Relaxed structures: NbSnS2Se2

Shear strain was applied to NbSnS2Se2 between [010] and [001]. The strain is the decrease of the right angle between them, in hundredths of a radian. Indices refer to the conventional cell of the ordered crystal (C2/m). Only the atoms relaxed in the strained cells.

NbSnS2Se2 (C2/m), relaxed in rVV10:
{"group": "C2/m", "cell": {"a": 13.473, "b": 3.658, "c": 6.794, "beta": 119.32}, "sites": [["Nb", "2a", 0, 0, 0], ["S", "4i", 0.1186, 0.5, 0.2676], ["Se", "4i", 0.1387, 0, 0.8282], ["Sn", "2d", 0, 0.5, 0.5]]}

NbSnS2Se2 (C2/m), relaxed in HSE06+D3(BJ):
{"group": "C2/m", "cell": {"a": 13.046, "b": 3.529, "c": 6.526, "beta": 118.84}, "sites": [["Nb", "2a", 0, 0, 0], ["S", "4i", 0.1216, 0.5, 0.2753], ["Se", "4i", 0.1385, 0, 0.8211], ["Sn", "2d", 0, 0.5, 0.5]]}

NbSnS2Se2 (C2/m), +1.5% shear strain between [010] and [001], relaxed in r2SCAN+D3(BJ):
{"group": "P-1", "cell": {"a": 3.591, "b": 6.598, "c": 6.978, "alpha": 116.86, "beta": 104.5, "gamma": 90.86}, "sites": [["Nb", "1a", 0, 0, 0], ["S", "2i", 0.381, 0.7304, 0.7677], ["Se", "2i", 0.1341, 0.815, 0.2662], ["Sn", "1e", 0.5, 0.5, 0]]}

NbSnS2Se2 (C2/m), +1.5% shear strain between [010] and [001], relaxed in rVV10:
{"group": "P-1", "cell": {"a": 3.658, "b": 6.794, "c": 6.965, "alpha": 118.02, "beta": 104.8, "gamma": 90.86}, "sites": [["Nb", "1a", 0, 0, 0], ["S", "2i", 0.3783, 0.7324, 0.7627], ["Se", "2i", 0.1394, 0.8283, 0.2775], ["Sn", "1e", 0.5, 0.5, 0]]}

NbSnS2Se2 (C2/m), +1.5% shear strain between [010] and [001], relaxed in HSE06+D3(BJ):
{"group": "P-1", "cell": {"a": 3.529, "b": 6.527, "c": 6.746, "alpha": 117.57, "beta": 104.75, "gamma": 90.86}, "sites": [["Nb", "1a", 0, 0, 0], ["S", "2i", 0.3754, 0.7246, 0.7568], ["Se", "2i", 0.1397, 0.8214, 0.277], ["Sn", "1e", 0.5, 0.5, 0]]}

NbSnS2Se2 (C2/m), +3% shear strain between [010] and [001], relaxed in r2SCAN+D3(BJ):
{"group": "P-1", "cell": {"a": 3.591, "b": 6.599, "c": 6.966, "alpha": 116.67, "beta": 104.13, "gamma": 91.72}, "sites": [["Nb", "1a", 0, 0, 0], ["S", "2i", 0.3781, 0.7304, 0.7677], ["Se", "2i", 0.1352, 0.8151, 0.2663], ["Sn", "1e", 0.5, 0.5, 0]]}

NbSnS2Se2 (C2/m), +3% shear strain between [010] and [001], relaxed in rVV10:
{"group": "P-1", "cell": {"a": 3.658, "b": 6.795, "c": 6.953, "alpha": 117.82, "beta": 104.41, "gamma": 91.72}, "sites": [["Nb", "1a", 0, 0, 0], ["S", "2i", 0.3754, 0.7323, 0.7627], ["Se", "2i", 0.1401, 0.8284, 0.2776], ["Sn", "1e", 0.5, 0.5, 0]]}

NbSnS2Se2 (C2/m), +3% shear strain between [010] and [001], relaxed in HSE06+D3(BJ):
{"group": "P-1", "cell": {"a": 3.529, "b": 6.527, "c": 6.734, "alpha": 117.38, "beta": 104.36, "gamma": 91.72}, "sites": [["Nb", "1a", 0, 0, 0], ["S", "2i", 0.3723, 0.7245, 0.7568], ["Se", "2i", 0.141, 0.8214, 0.2771], ["Sn", "1e", 0.5, 0.5, 0]]}

NbSnS2Se2 (C2/m), +4.5% shear strain between [010] and [001], relaxed in r2SCAN+D3(BJ):
{"group": "P-1", "cell": {"a": 3.592, "b": 6.6, "c": 6.954, "alpha": 116.47, "beta": 103.75, "gamma": 92.58}, "sites": [["Nb", "1a", 0, 0, 0], ["S", "2i", 0.3752, 0.7304, 0.7677], ["Se", "2i", 0.1363, 0.8152, 0.2665], ["Sn", "1e", 0.5, 0.5, 0]]}

NbSnS2Se2 (C2/m), +4.5% shear strain between [010] and [001], relaxed in rVV10:
{"group": "P-1", "cell": {"a": 3.659, "b": 6.795, "c": 6.94, "alpha": 117.63, "beta": 104.02, "gamma": 92.58}, "sites": [["Nb", "1a", 0, 0, 0], ["S", "2i", 0.3723, 0.7323, 0.7627], ["Se", "2i", 0.1408, 0.8285, 0.2778], ["Sn", "1e", 0.5, 0.5, 0]]}

NbSnS2Se2 (C2/m), +4.5% shear strain between [010] and [001], relaxed in HSE06+D3(BJ):
{"group": "P-1", "cell": {"a": 3.53, "b": 6.528, "c": 6.722, "alpha": 117.18, "beta": 103.97, "gamma": 92.58}, "sites": [["Nb", "1a", 0, 0, 0], ["S", "2i", 0.3693, 0.7245, 0.7568], ["Se", "2i", 0.1423, 0.8215, 0.2772], ["Sn", "1e", 0.5, 0.5, 0]]}
